Relaxed structures: ScNi

In ScNi, every Ni atom was replaced by Cu or Pt. Each began in the structure of ScNi, and the atoms and the lattice relaxed within its symmetry.

ScPt (Pm-3m), held on the lattice of ScNi, relaxed in PBEsol (VASP):
{"group": "Pm-3m", "cell": {"a": 3.124}, "sites": [["Pt", "1a", 0, 0, 0], ["Sc", "1b", 0.5, 0.5, 0.5]]}

ScPt (Pm-3m), held on the lattice of ScNi, relaxed in LDA (Quantum ESPRESSO):
{"group": "Pm-3m", "cell": {"a": 3.08}, "sites": [["Pt", "1a", 0, 0, 0], ["Sc", "1b", 0.5, 0.5, 0.5]]}
